Computed properties of Ta2PdSi2 (P4/mbm)

Ta2PdSi2 was modelled from Hf2PdSi2 (P4/mbm) by replacing Hf by Ta.

Structure relaxed by r2SCAN in the program VASP. Relaxed separately: PBEsol (GPAW), the machine-learned potential SevenNet-l3i5 and BEEF-vdW (VASP).

Computing times, on virtual CPUs of a shared Intel Xeon server
Method | k-points | One run
r2SCAN (VASP) | 5×5×8 | not given
r2SCAN (GPAW) | 5×5×8 | 1.9 min on 8 CPUs
PBEsol (GPAW) | 5×5×8 | 1.9 min on 2 CPUs
BEEF-vdW (VASP) | 5×5×8 | not given
revTPSS (VASP) | 5×5×8 | not given
SevenNet-l3i5 | n/a | under 1 s on 1 CPU
One run is the wall time to compute the 10-atom cell from scratch, at fixed geometry with those k-points, plus any analysis of its bands, orbitals and charges, which differs between methods.

BEEF-vdW is a GGA with nonlocal correlation for dispersion forces, fitted with surface chemistry in mind. The density of states is a broadened average over interpolated bands, and can be 20% or more from the value at the Fermi level itself.

Property | Method and value
Formation energy (eV/atom) | r2SCAN gives −0.484, PBEsol gives −0.542, SevenNet-l3i5 gives −0.477, BEEF-vdW gives −0.449
Volume per atom (Å³) | r2SCAN gives 15.00, PBEsol gives 14.89, SevenNet-l3i5 gives 15.24, BEEF-vdW gives 15.30
Bulk modulus (GPa) | SevenNet-l3i5 gives 187
Density of states at E_F (states/eV per atom) | r2SCAN gives 0.49, PBEsol gives 0.50, BEEF-vdW gives 0.53

It has no band gap in r2SCAN, and the states at the Fermi level are mainly Ta d and Pd d.

At 0 K, SevenNet-l3i5 finds no imaginary vibration in a supercell of 80 atoms.

data_Ta2PdSi2
_symmetry_space_group_name_H-M 'P4/mbm'
_symmetry_Int_Tables_number 127
_cell_length_a 6.398
_cell_length_b 6.398
_cell_length_c 3.665
_cell_angle_alpha 90
_cell_angle_beta 90
_cell_angle_gamma 90
loop_
_atom_site_label
_atom_site_fract_x
_atom_site_fract_y
_atom_site_fract_z
Si1 0.1285 0.3715 0.5
Pd1 0 0 0.5
Ta1 0.3276 0.1724 0